Crystal record: La4SiP2Se (P-1)

La4SiP2Se was derived from La4GeP2Se (P2/m) by rearranging the P and Se atoms into a pattern of space group P-1, then replacing Ge by Si.

The geometry is from PBEsol (Quantum ESPRESSO, 40 Ry cutoff) under symmetry constraints. Values from the machine-learned potential PET-MAD-S 1.6 follow a separate relaxation.

Computing times, on virtual CPUs of a shared Intel Xeon server
Method | k-points | One run
PBEsol (Quantum ESPRESSO) | 5×5×5 | 10 min on 16 CPUs
PET-MAD-S 1.6 | n/a | under 1 s on 1 CPU
One run is the wall time to compute the 16-atom cell from scratch, at fixed geometry with those k-points, plus any analysis of its bands, orbitals and charges, which differs between methods.

The formation energy's elemental references include orthorhombic P. The density of states is a broadened average over interpolated bands, and can be 20% or more from the value at the Fermi level itself.

Formation energy (eV/atom): PBEsol gives −1.449, PET-MAD-S 1.6 gives −1.655
Volume per atom (Å³): PBEsol gives 27.46, PET-MAD-S 1.6 gives 28.49
Bulk modulus (GPa): PET-MAD-S 1.6 gives 64
Density of states within 0.4 eV of E_F (states/eV per atom): PBEsol gives 0.36

It has no band gap in PBEsol, and the states at the Fermi level are mainly La d and Si p.

At 0 K, PET-MAD-S 1.6 finds no imaginary vibration at the zone centre.

Triclinic, P-1 (No. 2), with a = 8.498 Å, b = 8.532 Å, c = 8.533 Å, α = 60.2°, β = 60.2°, γ = 60.2°
P 1f (1/2, 0, 1/2), 1b (0, 0, 1/2), 1g (0, 1/2, 1/2), 1c (0, 1/2, 0)
Se 1h (1/2, 1/2, 1/2), 1e (1/2, 1/2, 0)
Si 1a (0, 0, 0), 1d (1/2, 0, 0)
La 2i (0.244, 0.248, 0.256), 2i (0.758, 0.242, 0.251), 2i (0.246, 0.251, 0.749), 2i (0.242, 0.753, 0.254)